Relaxed structures: Fe2MnSnN

In Fe2MnSnN, one Fe atom in 12 was replaced by Co or Cu. All runs used one cell of 30 atoms, in which the atoms and the lattice relaxed.

Fe2MnSnN (started in P4/mmm), spin-polarized, relaxed in HISS (doubtful):
{"group": "P2/m", "cell": {"a": 3.976, "b": 4.133, "c": 4.138, "beta": 90.14}, "sites": [["Fe", "1e", 0.5, 0.5, 0], ["Fe", "1g", 0.5, 0, 0.5], ["Mn", "1a", 0, 0, 0], ["N", "1d", 0.5, 0, 0], ["Sn", "1f", 0, 0.5, 0.5]]}

Fe2MnSnN (started in P4/mmm), spin-polarized, relaxed in HSE06 (doubtful):
{"group": "P2/m", "cell": {"a": 3.953, "b": 4.118, "c": 4.115, "beta": 90.06}, "sites": [["Fe", "1e", 0.5, 0.5, 0], ["Fe", "1g", 0.5, 0, 0.5], ["Mn", "1a", 0, 0, 0], ["N", "1d", 0.5, 0, 0], ["Sn", "1f", 0, 0.5, 0.5]]}

Co substituting for Fe in Fe2MnSnN (P4/mmm), 1 in 12, spin-polarized, relaxed in r2SCAN (doubtful):
{"group": "C2/m", "cell": {"a": 11.32, "b": 7.893, "c": 9.035, "beta": 110.45}, "sites": [["Co", "2d", 0, 0.5, 0.5], ["Fe", "2c", 0, 0, 0.5], ["Fe", "4g", 0, 0.2492, 0], ["Fe", "4i", 0.1662, 0, 0.1665], ["Fe", "4i", 0.1667, 0.5, 0.1672], ["Fe", "8j", 0.1673, 0.2514, 0.666], ["Mn", "4e", 0.25, 0.25, 0], ["Mn", "8j", 0.083, 0.2507, 0.3352], ["N", "4h", 0, 0.2505, 0.5], ["N", "8j", 0.1664, 0.2495, 0.1674], ["Sn", "4i", 0.0831, 0.5, 0.8332], ["Sn", "4i", 0.0832, 0, 0.8321], ["Sn", "4i", 0.2498, 0, 0.5001]]}

Cu substituting for Fe in Fe2MnSnN (P4/mmm), 1 in 12, spin-polarized, relaxed in PBEsol (doubtful):
{"group": "C2/m", "cell": {"a": 10.754, "b": 7.757, "c": 8.448, "beta": 107.52}, "sites": [["Cu", "2d", 0, 0.5, 0.5], ["Fe", "2c", 0, 0, 0.5], ["Fe", "4g", 0, 0.2493, 0], ["Fe", "4i", 0.1649, 0.5, 0.1789], ["Fe", "4i", 0.1652, 0, 0.1731], ["Fe", "8j", 0.1663, 0.2529, 0.6659], ["Mn", "4e", 0.25, 0.25, 0], ["Mn", "8j", 0.0805, 0.2431, 0.3327], ["N", "4h", 0, 0.2429, 0.5], ["N", "8j", 0.1657, 0.2494, 0.1674], ["Sn", "4i", 0.086, 0.5, 0.84], ["Sn", "4i", 0.0868, 0, 0.8367], ["Sn", "4i", 0.2484, 0, 0.5003]]}

Cu substituting for Fe in Fe2MnSnN (P4/mmm), 1 in 12, spin-polarized, relaxed in r2SCAN (doubtful):
{"group": "C2/m", "cell": {"a": 11.331, "b": 7.964, "c": 9.052, "beta": 110.67}, "sites": [["Cu", "2d", 0, 0.5, 0.5], ["Fe", "2c", 0, 0, 0.5], ["Fe", "4g", 0, 0.2483, 0], ["Fe", "4i", 0.168, 0.5, 0.1706], ["Fe", "4i", 0.1693, 0, 0.1685], ["Fe", "8j", 0.167, 0.2492, 0.6682], ["Mn", "4e", 0.25, 0.25, 0], ["Mn", "8j", 0.0825, 0.2494, 0.334], ["N", "4h", 0, 0.2473, 0.5], ["N", "8j", 0.1662, 0.2486, 0.1669], ["Sn", "4i", 0.0832, 0, 0.8331], ["Sn", "4i", 0.0833, 0.5, 0.8373], ["Sn", "4i", 0.2477, 0, 0.4996]]}
